Relaxed structures: In2AsSb

In In2AsSb, every As atom was replaced by N or P. Each began in the structure of In2AsSb, and the atoms and the lattice relaxed within its symmetry.

In2NSb (Pmn21), relaxed in PBE (VASP):
{"group": "Pmn2_1", "cell": {"a": 3.951, "b": 8.567, "c": 5.701}, "sites": [["In", "2a", 0, 0.4201, 0.3042], ["In", "2a", 0, 0.8199, 0.1692], ["N", "2a", 0, 0.5875, 0.0067], ["Sb", "2a", 0, 0.1389, 0.0198]]}

In2PSb (Pmn21), held on the lattice of In2AsSb, relaxed in PBE (VASP):
{"group": "Pmn2_1", "cell": {"a": 4.535, "b": 9.094, "c": 6.388}, "sites": [["In", "2a", 0, 0.3917, 0.2714], ["In", "2a", 0, 0.8541, 0.2266], ["P", "2a", 0, 0.6126, 0.001], ["Sb", "2a", 0, 0.1328, 0.0011]]}
